Relaxed structures: GeScSbS4

In GeScSbS4, every Sb atom was replaced by Ga or In. Each began in the structure of GeScSbS4, and the atoms and the lattice relaxed within its symmetry.

GeScGaS4 (R3m), held on the lattice of GeScSbS4, relaxed in rVV10:
{"group": "R3m", "cell": {"a": 3.808, "c": 38.505}, "sites": [["Ga", "3a", 0, 0, 0.5722], ["Ge", "3a", 0, 0, 0.4347], ["S", "3a", 0, 0, 0.1343], ["S", "3a", 0, 0, 0.2875], ["S", "3a", 0, 0, 0.6963], ["S", "3a", 0, 0, 0.8785], ["Sc", "3a", 0, 0, 0.9966]]}
